Computed properties of Sc2Al2Sn (P4/mbm)

Sc2Al2Sn was built from Sc2Ni2Sn (P4/mbm) by replacing Ni by Al.

Structure relaxed by PBE in the program VASP. Relaxed separately: the machine-learned potential PET-OMat-S.

Computing times, on virtual CPUs of a shared server
Method | k-points | Work | Runs | Total CPU time
PBE (VASP) | 4×4×9 | 6 cells of 10 atoms, relaxed | 27 | 2.1 h
r2SCAN (VASP) | 4×4×9 | 6 cells of 10 atoms, relaxed | 21 | 6.7 h
PET-OMat-S | n/a | 6 cells of 10 atoms, relaxed, some with phonons and elastic constants | 85 | 0.5 min
This crystal was computed as one of a series. A total includes any relaxation, mostly from another method's geometry, and further runs for band edges, spin states, other properties or references, whose cells and meshes can differ.

The cell's proportions changed by 24% as it relaxed. The density of states is a broadened average over interpolated bands, and can be 20% or more from the value at the Fermi level itself.

The crystal is tetragonal (P4/mbm). Its primitive cell in POSCAR format:
Sc2Al2Sn
1.0
7.0588 0 0
0 7.0588 0
0 0 4.1939
Sc Al Sn
4 4 2
Direct
0.1695 0.6695 0.5
0.3305 0.1695 0.5
0.6695 0.8305 0.5
0.8305 0.3305 0.5
0.3737 0.8737 0
0.1263 0.3737 0
0.8737 0.6263 0
0.6263 0.1263 0
0 0 0
0.5 0.5 0

Method | Formation energy (eV/atom) | Volume per atom (Å³) | Bulk modulus (GPa) | Density of states at E_F (states/eV per atom)
PBE | −0.419 | 20.90 | n/a | 0.46
PET-OMat-S | −0.432 | 20.84 | 71 | n/a

It has no band gap in PBE, and the states at the Fermi level are mainly Sc d.

At 0 K, PET-OMat-S finds no imaginary vibration in a supercell of 20 atoms.